Tetragonal BaNbSb2 from first principles

BaNbSb2 was built from BaCrSb2 (I4/mmm; itself made from BaMnSb2 by substitution) by replacing Cr by W, then replacing W by Nb.

Our DFT code relaxed the cell in PBEsol, with our DFT code's soft PAW datasets, plane waves to 420 eV, Gaussian smearing of 0.1 eV. A copy was also relaxed with the machine-learned potential SevenNet-l3i5.

Computing times, on virtual CPUs of a shared Intel Xeon (Granite Rapids) server
Method | k-points | One run
PBEsol (our DFT code) | 9×9×9 | 96 s on 1 CPU
revTPSS (VASP) | 9×9×9 | not given
SevenNet-l3i5 | n/a | under 1 s on 1 CPU
One run is the wall time to compute the 8-atom cell from scratch, at fixed geometry with those k-points, plus any analysis of its bands, orbitals and charges, which differs between methods.

The density of states is a broadened average over interpolated bands, and can be 20% or more from the value at the Fermi level itself. PBEsol: This metal's phonons change too much with the k-mesh or smearing to give.

The crystal is tetragonal (I4/mmm). Its primitive cell in POSCAR format:
BaNbSb2
1.0
0 0 -4.2166
0 -4.2166 0
-13.0071 2.1083 -2.1083
Nb Sb Ba
2 4 2
Direct
0.25 0.25 0.5
0.75 0.75 0.5
0.6764 0.3236 0.6472
0.3236 0.6764 0.3528
0 0.5 0
0.5 0 0
0.8877 0.1123 0.2247
0.1123 0.8877 0.7753

Property | PBEsol | SevenNet-l3i5
Formation energy (eV/atom) | −0.570 | −0.526
Volume per atom (Å³) | 28.91 | 30.90
Bulk modulus (GPa) | 59 | 50
Density of states at E_F (states/eV per atom) | 0.57 | n/a
Shear modulus (GPa) | 30 | 13
Debye temperature from elasticity (K) | 228 | 153

It has no band gap in PBEsol, and the states at the Fermi level are mainly Nb d and Sb p. With 12×12×12 k-points in place of 9×9×9, PBEsol gives a density of states at E_F of 0.50 states/eV per atom.

At 0 K, SevenNet-l3i5 finds it unstable, with imaginary vibration at the zone centre (down to 52i cm⁻¹).